Tetragonal Ni4AgCuSn2 from first principles

The starting structure is that of Ni2CuSn (Fm-3m), with 1/2 of the Cu replaced by Ag in one ordered arrangement. Relaxed with PBE (Quantum ESPRESSO) in place of PBE (VASP), this cell has proportions that differ by 2%, so its geometry is uncertain.

The geometry is from PBE (VASP, 500 eV cutoff) under symmetry constraints. Values from the machine-learned potential SevenNet-l3i5 follow a separate relaxation.

Computing times, on virtual CPUs of a shared server
Method | k-points | One run
PBE (VASP) | 9×9×6 | 3.4 min on 1 CPU
SevenNet-l3i5 | n/a | under 1 s on 1 CPU
One run is the wall time to compute the 8-atom cell from scratch, at fixed geometry with those k-points, plus any analysis of its bands, orbitals and charges, which differs between methods.

The properties listed below are for a state with no moment on Ni. The density of states is a broadened average over interpolated bands, and can be 20% or more from the value at the Fermi level itself.

data_Ni4AgCuSn2
_symmetry_space_group_name_H-M 'P4/mmm'
_symmetry_Int_Tables_number 123
_cell_length_a 4.223
_cell_length_b 4.223
_cell_length_c 6.352
_cell_angle_alpha 90
_cell_angle_beta 90
_cell_angle_gamma 90
loop_
_atom_site_label
_atom_site_fract_x
_atom_site_fract_y
_atom_site_fract_z
Ni1 0 0.5 0.236
Cu1 0 0 0
Ag1 0.5 0.5 0.5
Sn1 0 0 0.5
Sn2 0.5 0.5 0

At 0 K, SevenNet-l3i5 finds no imaginary vibration in a supercell of 64 atoms.

Formation energy (eV/atom): PBE gives −0.091, SevenNet-l3i5 gives −0.119
Volume per atom (Å³): PBE gives 14.16, SevenNet-l3i5 gives 14.12
Bulk modulus (GPa): SevenNet-l3i5 gives 139
Density of states at E_F (states/eV per atom): PBE gives 0.60

It has no band gap in PBE, and the states at the Fermi level are mainly Ni d. Local-orbital PBE in the program SIESTA has no result, as its relaxation didn't settle in 14 steps.